Computed properties of In4NP2As (P3m1)

In4NP2As was modelled from Ga4NP2Sb (P3m1; itself made from GaP by substitution) by replacing Ga by In, then replacing Sb by As.

How was it computed?
Our DFT code relaxed the cell in r2SCAN, with our DFT code's soft PAW datasets, plane waves to 500 eV, Gaussian smearing of 0.1 eV. A copy was also relaxed with the hybrid HSE06 (our DFT code) and PBEsol (our DFT code).

Computing times, on virtual CPUs of a shared AMD EPYC server
Method | k-points | One run
r2SCAN (our DFT code) | 10×10×3 | 73 s on 1 CPU
PBEsol (our DFT code) | 10×10×3 | 50 s on 1 CPU
SCAN (VASP) | 10×10×3 | not given
TM (VASP) | 10×10×3 | not given
HSE06 (our DFT code) | 10×10×3 | 56 s on 8 CPUs
One run is the wall time to compute the 8-atom cell from scratch, at fixed geometry with those k-points, plus any analysis of its bands, orbitals and charges, which differs between methods.

The formation energy's elemental references include orthorhombic P. The hardness isn't simulated, but is estimated as 0.151 times the shear modulus, by Teter's empirical rule. In tests on known covalent crystals, that was typically within 20% of the measured hardness, and at times 50% off. It leaves out the hardening of real samples by alloying, dopants and other defects.

Where are the atoms?
The crystal is trigonal, P3m1 (No. 156), with a = 4.054 Å, c = 13.327 Å. Its sites are N 1b (1/3, 2/3, 0.1877); P 1c (2/3, 1/3, 0.4189), 1c (2/3, 1/3, 0.9547); In 1c (2/3, 1/3, 0.2262), 1b (1/3, 2/3, 0.0251), 1c (2/3, 1/3, 0.7639), 1b (1/3, 2/3, 0.4868); As 1b (1/3, 2/3, 0.6847).

What does the calculation predict?
Property | r2SCAN | HSE06 | PBEsol
Formation energy (eV/atom) | −0.155 | −0.077 | −0.011
Volume per atom (Å³) | 23.71 | 23.62 | 23.40
Bulk modulus (GPa) | n/a | 73 | 70
Vickers hardness estimate (GPa) | n/a | 4.8 | 4.2
Shear modulus (GPa) | n/a | 32 | 28
Debye temperature from elasticity (K) | n/a | 282 | 265

It has no band gap in r2SCAN. It has none in HSE06 either.

What is known of its stability?
At 0 K, r2SCAN finds no imaginary vibration at the zone centre.